Crystal record: Ba5SrLa2Sn8 (I4/mmm)

Ba5SrLa2Sn8 was derived from Sr3LaIn4 (P4/mmm) by replacing 83.3% of the Sr by Ba in an ordered pattern, then replacing In by Sn.

The geometry is from r2SCAN (our DFT code, 500 eV cutoff) under symmetry constraints. Values from the hybrid HSE06 (our DFT code) and PBEsol (our DFT code) follow a separate relaxation.

Computing times, on virtual CPUs of a shared AMD EPYC server
Method | k-points | One run
r2SCAN (our DFT code) | 5×5×5 | 96 s on 2 CPUs
r2SCAN (VASP) | 5×5×5 | not given
PBEsol (our DFT code) | 5×5×5 | 68 s on 1 CPU
r2SCAN+SOC (our DFT code) | 5×5×5 | 2.2 min on 6 CPUs
MS-B86bl (VASP) | 5×5×5 | not given
HSE06 (our DFT code) | 5×5×5 | 50 s on 16 CPUs
HSE12 (our DFT code) | 5×5×5 | 52 s on 16 CPUs
One run is the wall time to compute the 16-atom cell from scratch, at fixed geometry with those k-points, plus any analysis of its bands, orbitals and charges, which differs between methods.

A machine-learned potential finds that this structure, once disturbed, distorts and gains at least 40 meV per atom. HSE06 tends to make a metal's bands too wide and its moments too large, so a GGA is often nearer to measurement. The density of states is a broadened average over interpolated bands, and can be 20% or more from the value at the Fermi level itself.

Method | Formation energy (eV/atom) | Volume per atom (Å³) | Density of states within 0.4 eV of E_F (states/eV per atom) | Highest phonon at Γ (cm⁻¹)
r2SCAN | −0.713 | 35.92 | 0.56 | n/a
HSE06 | −0.656 | 35.76 | 0.46 | n/a
PBEsol | −0.653 | 33.89 | 0.70 | 142

It has no band gap in r2SCAN, and the states at the Fermi level are mainly Sn p. It has none in HSE06 or HSE12 either.

At 0 K, PBEsol finds no imaginary vibration at the zone centre, though the machine-learned potential PET-MAD-S 1.6 finds almost no stiffness against one strain.

The crystal is tetragonal (I4/mmm). Its primitive cell in extended XYZ format, in Å:
16
Lattice="0 0 -6.2102 0 -6.2102 0 -14.9014 3.1051 3.1051" pbc="T T T"
Sr 0 0 0
Ba 0 -3.105 -3.105
Ba -3.711 0 0
Ba -3.732 -3.105 -3.105
Ba -11.169 0 0
Ba -11.191 -3.105 -3.105
Sn -1.518 -3.105 0
Sn -1.518 0 -3.105
Sn -13.383 -3.105 0
Sn -13.383 0 -3.105
Sn -5.99 -3.105 0
Sn -5.99 0 -3.105
Sn -8.911 -3.105 0
Sn -8.911 0 -3.105
La -7.442 0 0
La -7.459 -3.105 -3.105